Sr2CdH6 (P-3m1)

Sr2CdH6 was built from Sr2MgH6 (P-3m1) by replacing Mg by Cd.

PBEsol: plane-wave DFT (VASP), gave the structure
HSE06: hybrid DFT (VASP), at the PBEsol geometry
SevenNet-0: machine-learned potential, relaxed for itself

Computing times, on virtual CPUs of a shared Intel Xeon server
Method | k-points | One run
PBEsol (VASP) | 7×7×8 | 69 s on 1 CPU
r2SCAN (VASP) | 7×7×8 | 2.5 min on 2 CPUs
mBEEF (VASP) | 7×7×8 | 3.8 min on 2 CPUs
HSE06 (VASP) | 6×6×8 | 4.5 min on 16 CPUs
M06-SX (VASP) | 3×3×4 | 2.7 min on 8 CPUs
RPA@r2SCAN (VASP) | n/a | 31 min on 16 CPUs
SevenNet-0 | n/a | under 1 s on 1 CPU
One run is the wall time to compute the 9-atom cell from scratch, at fixed geometry with those k-points, plus any analysis of its bands, orbitals and charges, which differs between methods. HSE06 (VASP) takes its exact exchange from every second k-point along each axis. Semilocal runs correct the energies, forces and stresses of M06-SX (VASP) for a coarse k-mesh, and a single run's time leaves them out. The RPA's time for a cell covers about twenty starts of its program, on the primitive cell and several k-meshes, which count as one run.

A machine-learned potential finds that this structure, once disturbed, distorts and gains at least 9 meV per atom.

The crystal is trigonal (P-3m1). Its primitive cell in POSCAR format:
Sr2CdH6
1.0
2.7269 4.7232 0
2.7269 -4.7232 0
0 0 -4.2281
H Cd Sr
6 1 2
Direct
0.3621 0.181 0.755
0.6379 0.819 0.245
0.819 0.181 0.755
0.181 0.819 0.245
0.819 0.6379 0.755
0.181 0.3621 0.245
0 0 0
0.6667 0.3333 0.2588
0.3333 0.6667 0.7412

Property | Method and value
Band gap (eV) | PBEsol gives 0.75, HSE06 gives 1.91
Formation energy (eV/atom) | PBEsol gives −0.344, SevenNet-0 gives −0.313
Volume per atom (Å³) | PBEsol gives 12.10, SevenNet-0 gives 12.60
Bulk modulus (GPa) | PBEsol gives 51, SevenNet-0 gives 42
Harmonic-mean electron mass (m_e) | PBEsol gives 0.339
Harmonic-mean hole mass (m_e) | PBEsol gives 0.35

In PBEsol the gap is indirect; the valence edge is mainly H s and Cd d; the conduction edge is mainly Cd s and Sr d. Local-orbital LDA in the program SIESTA disagrees on the formation energy, giving −0.556 eV/atom. The hybrid M06-SX in the program VASP disagrees on the band gap, giving 2.44 eV.

At 0 K, local-orbital LDA in the program SIESTA finds it unstable, with imaginary vibration at the zone centre (down to 211i cm⁻¹). The RPA's numerical error is about 5 meV per atom in a crystal with a clear gap and 15 in one without, or at times three times that, so it doesn't resolve smaller differences. In RPA@r2SCAN (VASP), at the PBEsol geometry and so with some strain energy, this crystal's formation energy from the elements is −0.326 eV/atom.